Relaxed structures: BaGaP2O8

In BaGaP2O8, every Ba atom was replaced by Ca or Sr. Each began in the structure of BaGaP2O8, and the atoms and the lattice relaxed within its symmetry.

BaGaP2O8 (C2/m), relaxed in PBEsol (VASP):
{"group": "C2/m", "cell": {"a": 8.107, "b": 5.166, "c": 7.737, "beta": 94.08}, "sites": [["Ba", "2a", 0, 0, 0], ["Ga", "2c", 0, 0, 0.5], ["O", "4i", 0.1885, 0.5, 0.1131], ["O", "4i", 0.2359, 0, 0.5532], ["O", "8j", 0.02, 0.2556, 0.3138], ["P", "4i", 0.1297, 0.5, 0.2972]]}

CaGaP2O8 (C2/m), relaxed in PBEsol (VASP):
{"group": "C2/m", "cell": {"a": 7.944, "b": 5.189, "c": 6.968, "beta": 91.2}, "sites": [["Ca", "2a", 0, 0, 0], ["Ga", "2c", 0, 0, 0.5], ["O", "4i", 0.2154, 0.5, 0.0775], ["O", "4i", 0.2379, 0, 0.551], ["O", "8j", 0.0264, 0.2545, 0.2893], ["P", "4i", 0.1383, 0.5, 0.2774]]}

SrGaP2O8 (C2/m), relaxed in PBEsol (VASP):
{"group": "C2/m", "cell": {"a": 7.994, "b": 5.175, "c": 7.362, "beta": 92.92}, "sites": [["Ga", "2c", 0, 0, 0.5], ["O", "4i", 0.1993, 0.5, 0.0965], ["O", "4i", 0.2381, 0, 0.5514], ["O", "8j", 0.0212, 0.2547, 0.3023], ["P", "4i", 0.1322, 0.5, 0.2877], ["Sr", "2a", 0, 0, 0]]}

CaGaP2O8 (C2/m), held on the lattice of BaGaP2O8, relaxed in r2SCAN (VASP):
{"group": "C2/m", "cell": {"a": 8.104, "b": 5.171, "c": 7.771, "beta": 94.34}, "sites": [["Ca", "2a", 0, 0, 0], ["Ga", "2c", 0, 0, 0.5], ["O", "4i", 0.2124, 0.5, 0.106], ["O", "4i", 0.2265, 0, 0.5635], ["O", "8j", 0.0344, 0.255, 0.2979], ["P", "4i", 0.1438, 0.5, 0.2841]]}

CaGaP2O8 (C2/m), held on the lattice of BaGaP2O8, relaxed in PBEsol (VASP):
{"group": "C2/m", "cell": {"a": 8.107, "b": 5.166, "c": 7.737, "beta": 94.08}, "sites": [["Ca", "2a", 0, 0, 0], ["Ga", "2c", 0, 0, 0.5], ["O", "4i", 0.2183, 0.5, 0.1031], ["O", "4i", 0.2258, 0, 0.5616], ["O", "8j", 0.0357, 0.2534, 0.2945], ["P", "4i", 0.1466, 0.5, 0.2819]]}
